Relaxed structures: Rb2AgBr3Cl

In Rb2AgBr3Cl, every Ag atom was replaced by Cu or Au. Each began in the structure of Rb2AgBr3Cl, and the atoms and the lattice relaxed within its symmetry.

Rb2AgBr3Cl (Amm2), relaxed in r2SCAN+rVV10:
{"group": "Amm2", "cell": {"a": 4.354, "b": 10.372, "c": 10.842}, "sites": [["Ag", "2b", 0.5, 0, 0.7481], ["Br", "2b", 0.5, 0, 0.5114], ["Br", "4e", 0.5, 0.2496, 0.7498], ["Cl", "2b", 0.5, 0, 0.9759], ["Rb", "4d", 0, 0.2388, 0.0006]]}

Rb2CuBr3Cl (Amm2), spin-polarized, not the ground state, relaxed in PBEsol:
{"group": "Amm2", "cell": {"a": 4.416, "b": 10.352, "c": 10.763}, "sites": [["Br", "2b", 0.5, 0, 0.5277], ["Br", "4e", 0.5, 0.2334, 0.7496], ["Cl", "2b", 0.5, 0, 0.9596], ["Cu", "2b", 0.5, 0, 0.7498], ["Rb", "4d", 0, 0.2401, 0.9998]]}

Rb2CuBr3Cl (Amm2), spin-polarized, not the ground state, relaxed in r2SCAN+rVV10:
{"group": "Amm2", "cell": {"a": 4.355, "b": 10.347, "c": 10.838}, "sites": [["Br", "2b", 0.5, 0, 0.5273], ["Br", "4e", 0.5, 0.2355, 0.7497], ["Cl", "2b", 0.5, 0, 0.9594], ["Cu", "2b", 0.5, 0, 0.7494], ["Rb", "4d", 0, 0.24, 0.0003]]}

Rb2CuBr3Cl (Amm2), spin-polarized, not the ground state, relaxed in HSE06:
{"group": "Amm2", "cell": {"a": 4.494, "b": 10.649, "c": 11.064}, "sites": [["Br", "2b", 0.5, 0, 0.5311], ["Br", "4e", 0.5, 0.2291, 0.7497], ["Cl", "2b", 0.5, 0, 0.9561], ["Cu", "2b", 0.5, 0, 0.7496], ["Rb", "4d", 0, 0.2409, 0.9999]]}

Rb2AuBr3Cl (Amm2), relaxed in PBEsol:
{"group": "Amm2", "cell": {"a": 4.463, "b": 10.322, "c": 10.689}, "sites": [["Au", "2b", 0.5, 0, 0.748], ["Br", "2b", 0.5, 0, 0.511], ["Br", "4e", 0.5, 0.2482, 0.7502], ["Cl", "2b", 0.5, 0, 0.976], ["Rb", "4d", 0, 0.2394, 0.0003]]}

Rb2AuBr3Cl (Amm2), relaxed in r2SCAN+rVV10:
{"group": "Amm2", "cell": {"a": 4.374, "b": 10.328, "c": 10.777}, "sites": [["Au", "2b", 0.5, 0, 0.7478], ["Br", "2b", 0.5, 0, 0.5114], ["Br", "4e", 0.5, 0.25, 0.25], ["Cl", "2b", 0.5, 0, 0.9759], ["Rb", "4d", 0, 0.2391, 0.0005]]}

Rb2AuBr3Cl (Amm2), relaxed in HSE06:
{"group": "Amm2", "cell": {"a": 4.551, "b": 10.595, "c": 10.967}, "sites": [["Au", "2b", 0.5, 0, 0.748], ["Br", "2b", 0.5, 0, 0.5159], ["Br", "4e", 0.5, 0.2434, 0.7499], ["Cl", "2b", 0.5, 0, 0.9716], ["Rb", "4d", 0, 0.2391, 0.0004]]}

Rb2CuBr3Cl (Amm2), held on the lattice of Rb2AgBr3Cl, spin-polarized, relaxed in r2SCAN:
{"group": "Amm2", "cell": {"a": 4.436, "b": 10.538, "c": 10.982}, "sites": [["Br", "2b", 0.5, 0, 0.5298], ["Br", "4e", 0.5, 0.2317, 0.7497], ["Cl", "2b", 0.5, 0, 0.9573], ["Cu", "2b", 0.5, 0, 0.7496], ["Rb", "4d", 0, 0.2403, 0]]}

Rb2CuBr3Cl (Amm2), held on the lattice of Rb2AgBr3Cl, spin-polarized, relaxed in PBEsol:
{"group": "Amm2", "cell": {"a": 4.433, "b": 10.353, "c": 10.747}, "sites": [["Br", "2b", 0.5, 0, 0.5274], ["Br", "4e", 0.5, 0.2334, 0.7496], ["Cl", "2b", 0.5, 0, 0.9599], ["Cu", "2b", 0.5, 0, 0.7498], ["Rb", "4d", 0, 0.2401, 0.9998]]}

Rb2CuBr3Cl (Amm2), held on the lattice of Rb2AgBr3Cl, spin-polarized, relaxed in r2SCAN+rVV10:
{"group": "Amm2", "cell": {"a": 4.354, "b": 10.372, "c": 10.843}, "sites": [["Br", "2b", 0.5, 0, 0.5273], ["Br", "4e", 0.5, 0.235, 0.7497], ["Cl", "2b", 0.5, 0, 0.9594], ["Cu", "2b", 0.5, 0, 0.7494], ["Rb", "4d", 0, 0.24, 0.0002]]}

Rb2CuBr3Cl (Amm2), held on the lattice of Rb2AgBr3Cl, spin-polarized, relaxed in HSE06:
{"group": "Amm2", "cell": {"a": 4.52, "b": 10.628, "c": 11.041}, "sites": [["Br", "2b", 0.5, 0, 0.5307], ["Br", "4e", 0.5, 0.2295, 0.7497], ["Cl", "2b", 0.5, 0, 0.9565], ["Cu", "2b", 0.5, 0, 0.7496], ["Rb", "4d", 0, 0.2409, 0.9999]]}
